Relaxed structures: Hg2Zn2S3Te

Films of Hg2Zn2S3Te with (11-20) faces were cut to different thicknesses. Each has the bulk's composition, and bare surfaces. Indices refer to the conventional cell of the ordered crystal (P3m1). The in-plane lattice was held at the bulk's, and all atoms relaxed.

The (11-20) surface of Hg2Zn2S3Te (P3m1), 4.0 Å film, relaxed in r2SCAN:
16
Lattice="13.7309 0 0 0 7.0663 0 0 0 15.0236" pbc="T T F"
Te 2.332 3.495 5.862
S 9.171 3.575 6.276
S 6.059 1.423 6.66
S 12.772 5.669 6.667
Zn 7.088 3.379 7.147
Zn 0.053 3.68 7.071
Hg 3.641 1.539 7.342
Hg 10.375 5.504 7.318
Hg 10.375 1.971 7.705
Hg 3.641 5.073 7.681
Zn 7.088 6.912 7.876
Zn 0.053 0.147 7.953
S 12.772 2.136 8.356
S 6.059 4.957 8.364
S 9.171 0.042 8.748
Te 2.332 7.028 9.162

The (11-20) surface of Hg2Zn2S3Te (P3m1), 4.0 Å film, relaxed in PBEsol:
16
Lattice="13.6169 0 0 0 7.0104 0 0 0 15.0236" pbc="T T F"
Te 2.313 3.479 5.88
S 9.101 3.542 6.279
S 6.009 1.41 6.635
S 12.66 5.62 6.64
Zn 0.047 3.643 7.087
Zn 7.028 3.355 7.155
Hg 3.618 1.528 7.327
Hg 10.288 5.465 7.306
Hg 10.288 1.959 7.718
Hg 3.618 5.034 7.697
Zn 0.047 0.137 7.937
Zn 7.028 6.86 7.868
S 12.66 2.115 8.384
S 6.009 4.915 8.389
S 9.101 0.037 8.745
Te 2.313 6.985 9.143

The (11-20) surface of Hg2Zn2S3Te (P3m1), 6.1 Å film, relaxed in r2SCAN:
24
Lattice="13.7309 0 0 0 7.0663 0 0 0 17.0472" pbc="T T F"
Te 2.397 3.849 5.924
S 9.223 3.304 6.304
S 6.226 1.143 6.571
S 12.807 5.953 6.586
Hg 3.83 1.668 6.699
Hg 10.463 5.322 6.839
Zn 7.088 3.2 7.037
Zn 0.036 3.898 6.984
Zn 13.394 0.073 8.524
Te 2.337 0.153 8.524
Hg 10.051 2.239 8.524
S 12.792 2.434 8.524
Hg 3.334 4.596 8.524
S 6.097 4.682 8.524
S 9.212 6.907 8.524
Zn 6.845 7.032 8.524
Zn 7.088 3.2 10.01
Zn 0.036 3.898 10.063
Hg 10.463 5.322 10.208
Hg 3.83 1.668 10.349
S 6.226 1.143 10.476
S 12.807 5.953 10.461
S 9.223 3.304 10.743
Te 2.397 3.849 11.123

The (11-20) surface of Hg2Zn2S3Te (P3m1), 6.1 Å film, relaxed in PBEsol:
24
Lattice="13.6169 0 0 0 7.0104 0 0 0 17.0472" pbc="T T F"
Te 2.38 3.828 5.956
S 9.159 3.278 6.313
S 6.167 1.132 6.572
S 12.694 5.895 6.585
Hg 3.785 1.654 6.736
Hg 10.351 5.307 6.877
Zn 0.031 3.855 7.009
Zn 7.037 3.17 7.057
Zn 13.28 0.037 8.524
Te 2.32 0.119 8.524
Hg 10.001 2.263 8.524
S 12.677 2.379 8.524
Hg 3.361 4.541 8.524
S 6.047 4.661 8.524
S 9.136 6.886 8.524
Zn 6.777 6.998 8.524
Zn 7.037 3.17 9.99
Zn 0.031 3.855 10.039
Hg 10.351 5.307 10.17
Hg 3.785 1.654 10.311
S 6.167 1.132 10.476
S 12.694 5.895 10.462
S 9.159 3.278 10.734
Te 2.38 3.828 11.091

The (11-20) surface of Hg2Zn2S3Te (P3m1), 8.1 Å film, relaxed in r2SCAN:
32
Lattice="13.7309 0 0 0 7.0663 0 0 0 19.0708" pbc="T T F"
Te 2.293 3.678 5.684
S 9.233 3.456 6.221
S 6.225 1.244 6.678
S 12.789 5.82 6.724
Hg 3.797 1.698 6.825
Zn 0.082 3.796 7.046
Zn 7.178 3.26 7.14
Hg 10.377 5.435 7.143
Hg 3.562 4.713 7.973
Hg 10.252 2.19 8.144
Zn 6.844 0.013 8.532
S 12.822 2.309 8.52
S 6.138 4.756 8.527
Zn 13.486 7.046 8.539
Te 2.422 0.097 8.636
S 9.212 7.018 8.71
S 9.212 3.485 10.361
Te 2.422 3.63 10.435
S 6.138 1.223 10.544
Zn 6.844 3.546 10.538
Zn 13.486 3.513 10.532
S 12.822 5.843 10.55
Hg 10.252 5.723 10.927
Hg 3.562 1.18 11.097
Hg 10.377 1.902 11.928
Zn 7.178 6.793 11.931
Zn 0.082 0.263 12.025
Hg 3.797 5.231 12.246
S 12.789 2.287 12.346
S 6.225 4.777 12.393
S 9.233 6.989 12.85
Te 2.293 0.145 13.387

The (11-20) surface of Hg2Zn2S3Te (P3m1), 8.1 Å film, relaxed in PBEsol:
32
Lattice="13.6169 0 0 0 7.0104 0 0 0 19.0708" pbc="T T F"
Te 2.281 3.662 5.714
S 9.166 3.408 6.246
S 6.167 1.225 6.687
S 12.695 5.788 6.727
Hg 3.761 1.692 6.859
Zn 0.088 3.77 7.077
Hg 10.309 5.379 7.133
Zn 7.121 3.228 7.164
Hg 3.535 4.652 8.009
Hg 10.148 2.22 8.228
Zn 6.78 0.013 8.543
S 12.706 2.29 8.535
S 6.081 4.719 8.54
Te 2.4 0.088 8.646
Zn 13.366 6.991 8.556
S 9.138 6.958 8.684
S 9.138 3.453 10.387
Te 2.4 3.593 10.425
S 6.081 1.213 10.531
Zn 6.78 3.518 10.528
Zn 13.366 3.486 10.515
S 12.706 5.796 10.536
Hg 10.148 5.725 10.842
Hg 3.535 1.147 11.062
Hg 10.309 1.874 11.937
Zn 7.121 6.733 11.907
Zn 0.088 0.265 11.994
Hg 3.761 5.197 12.211
S 12.695 2.283 12.343
S 6.167 4.731 12.384
S 9.166 6.914 12.825
Te 2.281 0.157 13.357

The (11-20) surface of Hg2Zn2S3Te (P3m1), 10.1 Å film, relaxed in r2SCAN:
40
Lattice="13.7309 0 0 0 7.0663 0 0 0 21.0944" pbc="T T F"
Te 2.284 3.772 5.694
S 9.218 3.354 6.282
Hg 3.95 1.848 6.572
S 6.291 1.213 6.687
S 12.885 5.875 6.735
Hg 10.557 5.259 6.907
Zn 0.106 3.807 7.116
Zn 7.17 3.256 7.212
Te 2.382 0.173 8.248
Hg 3.463 4.692 8.154
Hg 10.161 2.249 8.416
S 9.232 6.951 8.437
Zn 13.473 0.031 8.628
S 12.795 2.362 8.61
S 6.116 4.726 8.609
Zn 6.876 7.038 8.585
Hg 3.66 1.019 10.547
S 6.224 1.159 10.547
S 9.216 3.444 10.547
Zn 6.844 3.513 10.547
Te 2.409 3.613 10.547
Zn 13.472 3.586 10.547
Hg 10.134 5.871 10.547
S 12.771 5.909 10.547
Zn 13.473 0.031 12.466
S 12.795 2.362 12.484
S 6.116 4.726 12.485
Zn 6.876 7.038 12.509
Hg 10.161 2.249 12.678
S 9.232 6.951 12.657
Te 2.382 0.173 12.846
Hg 3.463 4.692 12.94
Zn 7.17 3.256 13.883
Zn 0.106 3.807 13.978
Hg 10.557 5.259 14.187
S 6.291 1.213 14.407
S 12.885 5.875 14.359
Hg 3.95 1.848 14.522
S 9.218 3.354 14.813
Te 2.284 3.772 15.401

The (11-20) surface of Hg2Zn2S3Te (P3m1), 10.1 Å film, relaxed in PBEsol:
40
Lattice="13.6169 0 0 0 7.0104 0 0 0 21.0944" pbc="T T F"
Te 2.272 3.749 5.74
S 9.156 3.333 6.305
Hg 3.901 1.815 6.637
S 6.239 1.199 6.701
S 12.774 5.82 6.751
Hg 10.438 5.26 6.974
Zn 7.12 3.226 7.241
Zn 0.107 3.769 7.156
Hg 3.467 4.637 8.167
Te 2.363 0.148 8.278
Hg 10.09 2.261 8.424
S 9.156 6.919 8.47
Zn 13.357 0.011 8.638
S 12.684 2.321 8.629
S 6.063 4.696 8.625
Zn 6.81 6.993 8.597
Hg 3.622 1.047 10.547
S 6.161 1.156 10.547
S 9.142 3.417 10.547
Zn 6.784 3.483 10.547
Zn 13.356 3.542 10.547
Te 2.387 3.598 10.547
Hg 10.062 5.81 10.547
S 12.659 5.843 10.547
Zn 13.357 0.011 12.456
S 12.684 2.321 12.466
S 6.063 4.696 12.47
Zn 6.81 6.993 12.497
S 9.156 6.919 12.625
Hg 10.09 2.261 12.67
Te 2.363 0.148 12.817
Hg 3.467 4.637 12.928
Zn 7.12 3.226 13.854
Zn 0.107 3.769 13.939
Hg 10.438 5.26 14.121
S 12.774 5.82 14.344
S 6.239 1.199 14.393
Hg 3.901 1.815 14.457
S 9.156 3.333 14.789
Te 2.272 3.749 15.354
